Relaxed structures: PtAuSn4

In PtAuSn4, every Pt atom was replaced by Ru, Ag or Ir. Each began in the structure of PtAuSn4, and the atoms and the lattice relaxed within its symmetry.

PtAuSn4 (P4/mmm), relaxed in rVV10 (VASP):
{"group": "P4/mmm", "cell": {"a": 4.757, "c": 6.813}, "sites": [["Au", "1d", 0.5, 0.5, 0.5], ["Pt", "1a", 0, 0, 0], ["Sn", "4i", 0, 0.5, 0.2414]]}

PtAuSn4 (P4/mmm), relaxed in GAM (VASP):
{"group": "P4/mmm", "cell": {"a": 4.752, "c": 6.881}, "sites": [["Au", "1d", 0.5, 0.5, 0.5], ["Pt", "1a", 0, 0, 0], ["Sn", "4i", 0, 0.5, 0.2385]]}

PtAuSn4 (P4/mmm), relaxed in r2SCAN+SOC (our DFT code):
{"group": "P4/mmm", "cell": {"a": 4.658, "c": 6.598}, "sites": [["Au", "1d", 0.5, 0.5, 0.5], ["Pt", "1a", 0, 0, 0], ["Sn", "4i", 0, 0.5, 0.2428]]}

PtAuSn4 (P4/mmm), relaxed in HSE06 (our DFT code):
{"group": "P4/mmm", "cell": {"a": 4.673, "c": 6.573}, "sites": [["Au", "1d", 0.5, 0.5, 0.5], ["Pt", "1a", 0, 0, 0], ["Sn", "4i", 0, 0.5, 0.2421]]}

PtAuSn4 (P4/mmm), relaxed in LDA (SIESTA):
{"group": "P4/mmm", "cell": {"a": 4.62, "c": 6.58}, "sites": [["Au", "1d", 0.5, 0.5, 0.5], ["Pt", "1a", 0, 0, 0], ["Sn", "4i", 0, 0.5, 0.2425]]}

RuAuSn4 (P4/mmm), relaxed in PBEsol (our DFT code):
{"group": "P4/mmm", "cell": {"a": 4.554, "c": 6.503}, "sites": [["Au", "1d", 0.5, 0.5, 0.5], ["Ru", "1a", 0, 0, 0], ["Sn", "4i", 0, 0.5, 0.2356]]}

RuAuSn4 (P4/mmm), relaxed in rVV10 (VASP):
{"group": "P4/mmm", "cell": {"a": 4.681, "c": 6.692}, "sites": [["Au", "1d", 0.5, 0.5, 0.5], ["Ru", "1a", 0, 0, 0], ["Sn", "4i", 0, 0.5, 0.2334]]}

RuAuSn4 (P4/mmm), relaxed in GAM (VASP):
{"group": "P4/mmm", "cell": {"a": 4.658, "c": 6.75}, "sites": [["Au", "1d", 0.5, 0.5, 0.5], ["Ru", "1a", 0, 0, 0], ["Sn", "4i", 0, 0.5, 0.2296]]}

RuAuSn4 (P4/mmm), relaxed in r2SCAN+SOC (our DFT code):
{"group": "P4/mmm", "cell": {"a": 4.571, "c": 6.523}, "sites": [["Au", "1d", 0.5, 0.5, 0.5], ["Ru", "1a", 0, 0, 0], ["Sn", "4i", 0, 0.5, 0.2357]]}

RuAuSn4 (P4/mmm), relaxed in HSE06 (our DFT code):
{"group": "P4/mmm", "cell": {"a": 4.545, "c": 6.568}, "sites": [["Au", "1d", 0.5, 0.5, 0.5], ["Ru", "1a", 0, 0, 0], ["Sn", "4i", 0, 0.5, 0.234]]}

RuAuSn4 (P4/mmm), relaxed in LDA (SIESTA):
{"group": "P4/mmm", "cell": {"a": 4.539, "c": 6.509}, "sites": [["Au", "1d", 0.5, 0.5, 0.5], ["Ru", "1a", 0, 0, 0], ["Sn", "4i", 0, 0.5, 0.2352]]}

AgAuSn4 (P4/mmm), relaxed in rVV10 (VASP):
{"group": "P4/mmm", "cell": {"a": 4.858, "c": 6.899}, "sites": [["Ag", "1a", 0, 0, 0], ["Au", "1d", 0.5, 0.5, 0.5], ["Sn", "4i", 0, 0.5, 0.2515]]}

AgAuSn4 (P4/mmm), relaxed in GAM (VASP):
{"group": "P4/mmm", "cell": {"a": 4.896, "c": 6.987}, "sites": [["Ag", "1a", 0, 0, 0], ["Au", "1d", 0.5, 0.5, 0.5], ["Sn", "4i", 0, 0.5, 0.2536]]}

AgAuSn4 (P4/mmm), relaxed in r2SCAN+SOC (our DFT code):
{"group": "P4/mmm", "cell": {"a": 4.728, "c": 6.81}, "sites": [["Ag", "1a", 0, 0, 0], ["Au", "1d", 0.5, 0.5, 0.5], ["Sn", "4i", 0, 0.5, 0.2533]]}

AgAuSn4 (P4/mmm), relaxed in HSE06 (our DFT code):
{"group": "P4/mmm", "cell": {"a": 4.755, "c": 6.758}, "sites": [["Ag", "1a", 0, 0, 0], ["Au", "1d", 0.5, 0.5, 0.5], ["Sn", "4i", 0, 0.5, 0.2523]]}

AgAuSn4 (P4/mmm), relaxed in LDA (SIESTA):
{"group": "P4/mmm", "cell": {"a": 4.707, "c": 6.653}, "sites": [["Ag", "1a", 0, 0, 0], ["Au", "1d", 0.5, 0.5, 0.5], ["Sn", "4i", 0, 0.5, 0.2502]]}

IrAuSn4 (P4/mmm), relaxed in rVV10 (VASP):
{"group": "P4/mmm", "cell": {"a": 4.69, "c": 6.771}, "sites": [["Au", "1d", 0.5, 0.5, 0.5], ["Ir", "1a", 0, 0, 0], ["Sn", "4i", 0, 0.5, 0.2365]]}

IrAuSn4 (P4/mmm), relaxed in GAM (VASP):
{"group": "P4/mmm", "cell": {"a": 4.667, "c": 6.827}, "sites": [["Au", "1d", 0.5, 0.5, 0.5], ["Ir", "1a", 0, 0, 0], ["Sn", "4i", 0, 0.5, 0.2325]]}

IrAuSn4 (P4/mmm), relaxed in r2SCAN+SOC (our DFT code):
{"group": "P4/mmm", "cell": {"a": 4.595, "c": 6.554}, "sites": [["Au", "1d", 0.5, 0.5, 0.5], ["Ir", "1a", 0, 0, 0], ["Sn", "4i", 0, 0.5, 0.2385]]}

IrAuSn4 (P4/mmm), relaxed in HSE06 (our DFT code):
{"group": "P4/mmm", "cell": {"a": 4.6, "c": 6.519}, "sites": [["Au", "1d", 0.5, 0.5, 0.5], ["Ir", "1a", 0, 0, 0], ["Sn", "4i", 0, 0.5, 0.2382]]}

IrAuSn4 (P4/mmm), relaxed in LDA (SIESTA):
{"group": "P4/mmm", "cell": {"a": 4.557, "c": 6.551}, "sites": [["Au", "1d", 0.5, 0.5, 0.5], ["Ir", "1a", 0, 0, 0], ["Sn", "4i", 0, 0.5, 0.2381]]}
